Relaxed structures: TiO2

In TiO2, every Ti atom was replaced by Ge, Zr, Nb or Hf. Each began in the structure of TiO2, and the atoms and the lattice relaxed within its symmetry.

ZrO2 (P42/mnm), held on the lattice of TiO2, relaxed in PBEsol (VASP):
{"group": "P4_2/mnm", "cell": {"a": 4.594, "c": 2.943}, "sites": [["O", "4g", 0.2006, 0.7994, 0], ["Zr", "2b", 0, 0, 0.5]]}
